Relaxed structures: Mg

In pure Mg, one Mg atom in 27 was replaced by Li, Ga or Au. All runs used one cell of 27 atoms, in which the atoms and the lattice relaxed.

Mg (Fm-3m), relaxed in rSCAN (VASP):
{"group": "Fm-3m", "cell": {"a": 4.487}, "sites": [["Mg", "4a", 0, 0, 0]]}

Li substituting for Mg in Mg (Fm-3m), 1 in 27, relaxed in r2SCAN (VASP):
{"group": "Fm-3m", "cell": {"a": 13.421}, "sites": [["Li", "4a", 0, 0, 0], ["Mg", "24e", 0, 0, 0.3331], ["Mg", "32f", 0.1668, 0.1668, 0.3332], ["Mg", "48h", 0, 0.166, 0.166]]}

Li substituting for Mg in Mg (Fm-3m), 1 in 27, relaxed in PBEsol (VASP):
{"group": "Fm-3m", "cell": {"a": 13.437}, "sites": [["Li", "4a", 0, 0, 0], ["Mg", "24e", 0, 0, 0.3332], ["Mg", "32f", 0.1667, 0.1667, 0.3333], ["Mg", "48h", 0, 0.1659, 0.1659]]}

Li substituting for Mg in Mg (Fm-3m), 1 in 27, relaxed in rSCAN (VASP):
{"group": "Fm-3m", "cell": {"a": 13.433}, "sites": [["Li", "4a", 0, 0, 0], ["Mg", "24e", 0, 0, 0.333], ["Mg", "32f", 0.1668, 0.1668, 0.3332], ["Mg", "48h", 0, 0.166, 0.166]]}

Ga substituting for Mg in Mg (Fm-3m), 1 in 27, relaxed in r2SCAN (VASP):
{"group": "Fm-3m", "cell": {"a": 13.384}, "sites": [["Ga", "4a", 0, 0, 0], ["Mg", "24e", 0, 0, 0.3332], ["Mg", "32f", 0.1665, 0.1665, 0.3335], ["Mg", "48h", 0, 0.1643, 0.1643]]}

Ga substituting for Mg in Mg (Fm-3m), 1 in 27, relaxed in PBEsol (VASP):
{"group": "Fm-3m", "cell": {"a": 13.401}, "sites": [["Ga", "4a", 0, 0, 0], ["Mg", "24e", 0, 0, 0.3331], ["Mg", "32f", 0.1666, 0.1666, 0.3334], ["Mg", "48h", 0, 0.1643, 0.1643]]}

Ga substituting for Mg in Mg (Fm-3m), 1 in 27, relaxed in rSCAN (VASP):
{"group": "Fm-3m", "cell": {"a": 13.392}, "sites": [["Ga", "4a", 0, 0, 0], ["Mg", "24e", 0, 0, 0.3331], ["Mg", "32f", 0.1665, 0.1665, 0.3335], ["Mg", "48h", 0, 0.1642, 0.1642]]}

Au substituting for Mg in Mg (Fm-3m), 1 in 27, relaxed in r2SCAN (VASP):
{"group": "Fm-3m", "cell": {"a": 13.326}, "sites": [["Au", "4a", 0, 0, 0], ["Mg", "24e", 0, 0, 0.334], ["Mg", "32f", 0.1666, 0.1666, 0.3334], ["Mg", "48h", 0, 0.1627, 0.1627]]}

Au substituting for Mg in Mg (Fm-3m), 1 in 27, relaxed in PBEsol (VASP):
{"group": "Fm-3m", "cell": {"a": 13.337}, "sites": [["Au", "4a", 0, 0, 0], ["Mg", "24e", 0, 0, 0.3338], ["Mg", "32f", 0.1666, 0.1666, 0.3334], ["Mg", "48h", 0, 0.1625, 0.1625]]}

Au substituting for Mg in Mg (Fm-3m), 1 in 27, relaxed in rSCAN (VASP):
{"group": "Fm-3m", "cell": {"a": 13.335}, "sites": [["Au", "4a", 0, 0, 0], ["Mg", "24e", 0, 0, 0.3339], ["Mg", "32f", 0.1666, 0.1666, 0.3334], ["Mg", "48h", 0, 0.1626, 0.1626]]}
